Relaxed structures: BaTiO3

In BaTiO3, one Ti atom in 8 was replaced by Zr or Hf. All runs used one cell of 40 atoms, in which the atoms and the lattice relaxed.

Zr substituting for Ti in BaTiO3 (P4mm), 1 in 8, relaxed in HSE06 (VASP):
{"group": "I4mm", "cell": {"a": 11.283, "c": 8.204}, "sites": [["Ba", "8d", 0, 0.2516, 0.9938], ["Ba", "8d", 0, 0.2526, 0.4987], ["O", "2a", 0, 0, 0.514], ["O", "2a", 0, 0, 0.998], ["O", "4b", 0, 0.5, 0.0158], ["O", "8c", 0.1247, 0.1247, 0.7553], ["O", "8c", 0.1303, 0.1303, 0.2577], ["O", "8c", 0.25, 0.25, 0.0158], ["O", "16e", 0.1238, 0.3748, 0.7563], ["Ti", "2a", 0, 0, 0.7476], ["Ti", "4b", 0, 0.5, 0.2367], ["Ti", "8c", 0.2486, 0.2486, 0.7356], ["Zr", "2a", 0, 0, 0.249]]}

Zr substituting for Ti in BaTiO3 (P4mm), 1 in 8, relaxed in PBEsol (VASP):
{"group": "I4mm", "cell": {"a": 11.277, "c": 8.109}, "sites": [["Ba", "8d", 0, 0.252, 0.9957], ["Ba", "8d", 0, 0.2526, 0.4997], ["O", "2a", 0, 0, 0.5127], ["O", "2a", 0, 0, 0.9964], ["O", "4b", 0, 0.5, 0.0114], ["O", "8c", 0.1248, 0.1248, 0.7553], ["O", "8c", 0.1302, 0.1302, 0.2572], ["O", "8c", 0.25, 0.25, 0.0115], ["O", "16e", 0.1238, 0.3748, 0.7559], ["Ti", "2a", 0, 0, 0.7501], ["Ti", "4b", 0, 0.5, 0.2399], ["Ti", "8c", 0.2484, 0.2484, 0.7385], ["Zr", "2a", 0, 0, 0.2508]]}

Zr substituting for Ti in BaTiO3 (P4mm), 1 in 8, relaxed in r2SCAN (VASP):
{"group": "I4mm", "cell": {"a": 11.346, "c": 8.18}, "sites": [["Ba", "8d", 0, 0.2519, 0.7544], ["Ba", "8d", 0, 0.2525, 0.2502], ["O", "2a", 0, 0, 0.2372], ["O", "2a", 0, 0, 0.7534], ["O", "4b", 0, 0.5, 0.2371], ["O", "8c", 0.1249, 0.1249, 0.995], ["O", "8c", 0.1302, 0.1302, 0.4934], ["O", "8c", 0.2499, 0.2499, 0.237], ["O", "16e", 0.1238, 0.3748, 0.9942], ["Ti", "2a", 0, 0, 0.0001], ["Ti", "4b", 0, 0.5, 0.0108], ["Ti", "8c", 0.2486, 0.2486, 0.0121], ["Zr", "2a", 0, 0, 0.4995]]}

Hf substituting for Ti in BaTiO3 (P4mm), 1 in 8, relaxed in HSE06 (VASP):
{"group": "I4mm", "cell": {"a": 11.274, "c": 8.179}, "sites": [["Ba", "8d", 0, 0.2513, 0.9943], ["Ba", "8d", 0, 0.2522, 0.499], ["Hf", "2a", 0, 0, 0.2497], ["O", "2a", 0, 0, 0.512], ["O", "2a", 0, 0, 0.9988], ["O", "4b", 0, 0.5, 0.0154], ["O", "8c", 0.1248, 0.1248, 0.755], ["O", "8c", 0.1294, 0.1294, 0.257], ["O", "8c", 0.25, 0.25, 0.0152], ["O", "16e", 0.124, 0.3748, 0.7564], ["Ti", "2a", 0, 0, 0.7483], ["Ti", "4b", 0, 0.5, 0.2373], ["Ti", "8c", 0.249, 0.249, 0.7362]]}

Hf substituting for Ti in BaTiO3 (P4mm), 1 in 8, relaxed in PBEsol (VASP):
{"group": "I4mm", "cell": {"a": 11.268, "c": 8.092}, "sites": [["Ba", "8d", 0, 0.2517, 0.754], ["Ba", "8d", 0, 0.2523, 0.25], ["Hf", "2a", 0, 0, 0.4989], ["O", "2a", 0, 0, 0.2389], ["O", "2a", 0, 0, 0.7524], ["O", "4b", 0, 0.5, 0.2388], ["O", "8c", 0.1249, 0.1249, 0.995], ["O", "8c", 0.1293, 0.1293, 0.4935], ["O", "8c", 0.25, 0.25, 0.7389], ["O", "16e", 0.124, 0.3748, 0.9941], ["Ti", "2a", 0, 0, 0.9995], ["Ti", "4b", 0, 0.5, 0.0096], ["Ti", "8c", 0.2488, 0.2488, 0.011]]}

Hf substituting for Ti in BaTiO3 (P4mm), 1 in 8, relaxed in r2SCAN (VASP):
{"group": "I4mm", "cell": {"a": 11.334, "c": 8.159}, "sites": [["Ba", "8d", 0, 0.2515, 0.9959], ["Ba", "8d", 0, 0.2522, 0.5001], ["Hf", "2a", 0, 0, 0.2508], ["O", "2a", 0, 0, 0.5107], ["O", "2a", 0, 0, 0.9983], ["O", "4b", 0, 0.5, 0.0126], ["O", "8c", 0.1249, 0.1249, 0.7547], ["O", "8c", 0.1291, 0.1291, 0.2561], ["O", "8c", 0.25, 0.25, 0.5125], ["O", "16e", 0.1241, 0.3749, 0.7558], ["Ti", "2a", 0, 0, 0.75], ["Ti", "4b", 0, 0.5, 0.2397], ["Ti", "8c", 0.2491, 0.2491, 0.7384]]}
